Relaxed structures: HgZnSn2Sb4

In HgZnSn2Sb4, one Sn atom in 8 (site 2 of 2) was replaced by Al, Fe or In. All runs used one cell of 32 atoms, in which the atoms and the lattice relaxed.

HgZnSn2Sb4 (I-4), relaxed in PBEsol (our DFT code):
{"group": "I-4", "cell": {"a": 6.406, "c": 12.723}, "sites": [["Hg", "2a", 0, 0, 0], ["Sb", "8g", 0.2334, 0.7396, 0.8708], ["Sn", "2b", 0, 0, 0.5], ["Sn", "2c", 0, 0.5, 0.25], ["Zn", "2d", 0, 0.5, 0.75]]}

HgZnSn2Sb4 (I-4), relaxed in SG4 (VASP):
{"group": "I-4", "cell": {"a": 6.399, "c": 12.701}, "sites": [["Hg", "2a", 0, 0, 0], ["Sb", "8g", 0.2334, 0.7396, 0.8708], ["Sn", "2b", 0, 0, 0.5], ["Sn", "2c", 0, 0.5, 0.25], ["Zn", "2d", 0, 0.5, 0.75]]}

HgZnSn2Sb4 (I-4), relaxed in r2SCAN+rVV10 (our DFT code):
{"group": "I-4", "cell": {"a": 6.407, "c": 12.734}, "sites": [["Hg", "2a", 0, 0, 0], ["Sb", "8g", 0.2348, 0.7394, 0.8708], ["Sn", "2b", 0, 0, 0.5], ["Sn", "2c", 0, 0.5, 0.25], ["Zn", "2d", 0, 0.5, 0.75]]}

HgZnSn2Sb4 (I-4), relaxed in HISS (our DFT code):
{"group": "I-4", "cell": {"a": 6.385, "c": 12.719}, "sites": [["Hg", "2a", 0, 0, 0], ["Sb", "8g", 0.2384, 0.7408, 0.8713], ["Sn", "2b", 0, 0, 0.5], ["Sn", "2c", 0, 0.5, 0.25], ["Zn", "2d", 0, 0.5, 0.75]]}

HgZnSn2Sb4 (I-4), relaxed in HSE06 (our DFT code):
{"group": "I-4", "cell": {"a": 6.444, "c": 12.797}, "sites": [["Hg", "2a", 0, 0, 0], ["Sb", "8g", 0.2378, 0.7409, 0.8714], ["Sn", "2b", 0, 0, 0.5], ["Sn", "2c", 0, 0.5, 0.25], ["Zn", "2d", 0, 0.5, 0.75]]}

Al substituting for Sn (site 2 of 2) in HgZnSn2Sb4 (I-4), 1 in 8, relaxed in r2SCAN (our DFT code):
{"group": "I-4", "cell": {"a": 9.032, "c": 25.648}, "sites": [["Al", "2b", 0, 0, 0.5], ["Hg", "8g", 0.2418, 0.7482, 0.6225], ["Sb", "8g", 0.0012, 0.2516, 0.5563], ["Sb", "8g", 0.0031, 0.2375, 0.8112], ["Sb", "8g", 0.0032, 0.7357, 0.0604], ["Sb", "8g", 0.0043, 0.2368, 0.3109], ["Sn", "2a", 0, 0, 0], ["Sn", "2c", 0, 0.5, 0.25], ["Sn", "2d", 0, 0.5, 0.75], ["Sn", "8g", 0.2472, 0.2494, 0.6241], ["Zn", "4e", 0, 0, 0.2497], ["Zn", "4f", 0, 0.5, 0.5021]]}

Al substituting for Sn (site 2 of 2) in HgZnSn2Sb4 (I-4), 1 in 8, relaxed in PBEsol (our DFT code):
{"group": "I-4", "cell": {"a": 8.98, "c": 25.524}, "sites": [["Al", "2b", 0, 0, 0.5], ["Hg", "8g", 0.2426, 0.7479, 0.6227], ["Sb", "8g", 0.0002, 0.7477, 0.5563], ["Sb", "8g", 0.0039, 0.2363, 0.8111], ["Sb", "8g", 0.0043, 0.7345, 0.0603], ["Sb", "8g", 0.0054, 0.2359, 0.311], ["Sn", "2a", 0, 0, 0], ["Sn", "2c", 0, 0.5, 0.25], ["Sn", "2d", 0, 0.5, 0.75], ["Sn", "8g", 0.2472, 0.2494, 0.624], ["Zn", "4e", 0, 0, 0.2499], ["Zn", "4f", 0, 0.5, 0.5022]]}

Al substituting for Sn (site 2 of 2) in HgZnSn2Sb4 (I-4), 1 in 8, relaxed in r2SCAN+rVV10 (our DFT code):
{"group": "I-4", "cell": {"a": 8.982, "c": 25.516}, "sites": [["Al", "2b", 0, 0, 0.5], ["Hg", "8g", 0.242, 0.748, 0.6225], ["Sb", "8g", 0.001, 0.2519, 0.5563], ["Sb", "8g", 0.0034, 0.2371, 0.8111], ["Sb", "8g", 0.0034, 0.7353, 0.0604], ["Sb", "8g", 0.0047, 0.2365, 0.3109], ["Sn", "2a", 0, 0, 0], ["Sn", "2c", 0, 0.5, 0.25], ["Sn", "2d", 0, 0.5, 0.75], ["Sn", "8g", 0.2472, 0.2494, 0.6241], ["Zn", "4e", 0, 0, 0.2498], ["Zn", "4f", 0, 0.5, 0.5022]]}

Al substituting for Sn (site 2 of 2) in HgZnSn2Sb4 (I-4), 1 in 8, relaxed in HSE06 (our DFT code):
{"group": "I-4", "cell": {"a": 9.048, "c": 25.579}, "sites": [["Al", "2b", 0, 0, 0.5], ["Hg", "8g", 0.243, 0.7484, 0.6228], ["Sb", "8g", 0.0008, 0.25, 0.5569], ["Sb", "8g", 0.0023, 0.2392, 0.8114], ["Sb", "8g", 0.0025, 0.7375, 0.0605], ["Sb", "8g", 0.0034, 0.2387, 0.3111], ["Sn", "2a", 0, 0, 0], ["Sn", "2c", 0, 0.5, 0.25], ["Sn", "2d", 0, 0.5, 0.75], ["Sn", "8g", 0.247, 0.2494, 0.624], ["Zn", "4e", 0, 0, 0.2498], ["Zn", "4f", 0, 0.5, 0.5025]]}

Fe substituting for Sn (site 2 of 2) in HgZnSn2Sb4 (I-4), 1 in 8, spin-polarized, relaxed in r2SCAN (our DFT code):
{"group": "I-4", "cell": {"a": 9.049, "c": 25.438}, "sites": [["Fe", "2b", 0, 0, 0.5], ["Hg", "8g", 0.2414, 0.7481, 0.6228], ["Sb", "8g", 0.0004, 0.7544, 0.5542], ["Sb", "8g", 0.0014, 0.2386, 0.8118], ["Sb", "8g", 0.0034, 0.7356, 0.0601], ["Sb", "8g", 0.0036, 0.2362, 0.3109], ["Sn", "2a", 0, 0, 0], ["Sn", "2c", 0, 0.5, 0.25], ["Sn", "2d", 0, 0.5, 0.75], ["Sn", "8g", 0.2451, 0.248, 0.623], ["Zn", "4e", 0, 0, 0.2491], ["Zn", "4f", 0, 0.5, 0.5023]]}

Fe substituting for Sn (site 2 of 2) in HgZnSn2Sb4 (I-4), 1 in 8, spin-polarized, relaxed in PBEsol (our DFT code) (doubtful):
{"group": "I-4", "cell": {"a": 9.003, "c": 25.053}, "sites": [["Fe", "2b", 0, 0, 0.5], ["Hg", "8g", 0.238, 0.7514, 0.6229], ["Sb", "8g", 0.0019, 0.2398, 0.8134], ["Sb", "8g", 0.0022, 0.2332, 0.3104], ["Sb", "8g", 0.0044, 0.7607, 0.5496], ["Sb", "8g", 0.0055, 0.7342, 0.0604], ["Sn", "2a", 0, 0, 0], ["Sn", "2c", 0, 0.5, 0.25], ["Sn", "2d", 0, 0.5, 0.75], ["Sn", "8g", 0.2408, 0.2472, 0.6211], ["Zn", "4e", 0, 0, 0.2472], ["Zn", "4f", 0, 0.5, 0.5024]]}

Fe substituting for Sn (site 2 of 2) in HgZnSn2Sb4 (I-4), 1 in 8, spin-polarized, relaxed in r2SCAN+rVV10 (our DFT code):
{"group": "I-4", "cell": {"a": 8.998, "c": 25.294}, "sites": [["Fe", "2b", 0, 0, 0.5], ["Hg", "8g", 0.2414, 0.7479, 0.6227], ["Sb", "8g", 0.0006, 0.7544, 0.5541], ["Sb", "8g", 0.0015, 0.2383, 0.8118], ["Sb", "8g", 0.0037, 0.735, 0.0601], ["Sb", "8g", 0.0041, 0.2357, 0.3108], ["Sn", "2a", 0, 0, 0], ["Sn", "2c", 0, 0.5, 0.25], ["Sn", "2d", 0, 0.5, 0.75], ["Sn", "8g", 0.2449, 0.2478, 0.623], ["Zn", "4e", 0, 0, 0.2491], ["Zn", "4f", 0, 0.5, 0.5025]]}

Fe substituting for Sn (site 2 of 2) in HgZnSn2Sb4 (I-4), 1 in 8, spin-polarized, relaxed in HSE06 (our DFT code):
{"group": "I-4", "cell": {"a": 9.021, "c": 25.693}, "sites": [["Fe", "2b", 0, 0, 0.5], ["Hg", "8g", 0.2416, 0.7456, 0.6231], ["Sb", "8g", 0.0007, 0.248, 0.5571], ["Sb", "8g", 0.0023, 0.2372, 0.8105], ["Sb", "8g", 0.0032, 0.7369, 0.0606], ["Sb", "8g", 0.0033, 0.2399, 0.3117], ["Sn", "2a", 0, 0, 0], ["Sn", "2c", 0, 0.5, 0.25], ["Sn", "2d", 0, 0.5, 0.75], ["Sn", "8g", 0.2466, 0.2514, 0.6239], ["Zn", "4e", 0, 0, 0.2515], ["Zn", "4f", 0, 0.5, 0.5035]]}

In substituting for Sn (site 2 of 2) in HgZnSn2Sb4 (I-4), 1 in 8, relaxed in r2SCAN (our DFT code):
{"group": "I-4", "cell": {"a": 9.066, "c": 25.782}, "sites": [["Hg", "8g", 0.2459, 0.2533, 0.876], ["In", "2b", 0, 0, 0.5], ["Sb", "8g", 0.0006, 0.7385, 0.5599], ["Sb", "8g", 0.0026, 0.2349, 0.8094], ["Sb", "8g", 0.0027, 0.7364, 0.0602], ["Sb", "8g", 0.0033, 0.2386, 0.3116], ["Sn", "2a", 0, 0, 0], ["Sn", "2c", 0, 0.5, 0.25], ["Sn", "2d", 0, 0.5, 0.75], ["Sn", "8g", 0.2478, 0.7493, 0.8752], ["Zn", "4e", 0, 0, 0.252], ["Zn", "4f", 0, 0.5, 0.5015]]}

In substituting for Sn (site 2 of 2) in HgZnSn2Sb4 (I-4), 1 in 8, relaxed in PBEsol (our DFT code):
{"group": "I-4", "cell": {"a": 9.01, "c": 25.626}, "sites": [["Hg", "8g", 0.2456, 0.2527, 0.8758], ["In", "2b", 0, 0, 0.5], ["Sb", "8g", 0.002, 0.738, 0.5598], ["Sb", "8g", 0.0034, 0.2337, 0.8094], ["Sb", "8g", 0.0038, 0.7353, 0.0602], ["Sb", "8g", 0.0045, 0.2378, 0.3117], ["Sn", "2a", 0, 0, 0], ["Sn", "2c", 0, 0.5, 0.25], ["Sn", "2d", 0, 0.5, 0.75], ["Sn", "8g", 0.2478, 0.7492, 0.8753], ["Zn", "4e", 0, 0, 0.2522], ["Zn", "4f", 0, 0.5, 0.5015]]}

In substituting for Sn (site 2 of 2) in HgZnSn2Sb4 (I-4), 1 in 8, relaxed in SG4 (VASP):
{"group": "I-4", "cell": {"a": 9.0, "c": 25.596}, "sites": [["Hg", "8g", 0.2449, 0.2527, 0.8758], ["In", "2b", 0, 0, 0.5], ["Sb", "8g", 0.0019, 0.738, 0.5598], ["Sb", "8g", 0.0031, 0.2334, 0.8092], ["Sb", "8g", 0.0039, 0.7353, 0.0602], ["Sb", "8g", 0.0048, 0.2381, 0.3118], ["Sn", "2a", 0, 0, 0], ["Sn", "2c", 0, 0.5, 0.25], ["Sn", "2d", 0, 0.5, 0.75], ["Sn", "8g", 0.2478, 0.7493, 0.8753], ["Zn", "4e", 0, 0, 0.2525], ["Zn", "4f", 0, 0.5, 0.5015]]}

In substituting for Sn (site 2 of 2) in HgZnSn2Sb4 (I-4), 1 in 8, relaxed in r2SCAN+rVV10 (our DFT code):
{"group": "I-4", "cell": {"a": 9.013, "c": 25.621}, "sites": [["Hg", "8g", 0.2456, 0.2533, 0.876], ["In", "2b", 0, 0, 0.5], ["Sb", "8g", 0.0007, 0.7383, 0.5598], ["Sb", "8g", 0.0029, 0.2343, 0.8093], ["Sb", "8g", 0.003, 0.736, 0.0602], ["Sb", "8g", 0.0037, 0.2385, 0.3117], ["Sn", "2a", 0, 0, 0], ["Sn", "2c", 0, 0.5, 0.25], ["Sn", "2d", 0, 0.5, 0.75], ["Sn", "8g", 0.2476, 0.7494, 0.8752], ["Zn", "4e", 0, 0, 0.2523], ["Zn", "4f", 0, 0.5, 0.5015]]}

In substituting for Sn (site 2 of 2) in HgZnSn2Sb4 (I-4), 1 in 8, relaxed in HSE06 (our DFT code):
{"group": "I-4", "cell": {"a": 9.075, "c": 25.674}, "sites": [["Hg", "8g", 0.2463, 0.2531, 0.8761], ["In", "2b", 0, 0, 0.5], ["Sb", "8g", 0.0001, 0.2598, 0.5602], ["Sb", "8g", 0.002, 0.7382, 0.0605], ["Sb", "8g", 0.0023, 0.2368, 0.8097], ["Sb", "8g", 0.0028, 0.2405, 0.3118], ["Sn", "2a", 0, 0, 0], ["Sn", "2c", 0, 0.5, 0.25], ["Sn", "2d", 0, 0.5, 0.75], ["Sn", "8g", 0.2478, 0.7493, 0.8751], ["Zn", "4e", 0, 0, 0.252], ["Zn", "4f", 0, 0.5, 0.5019]]}
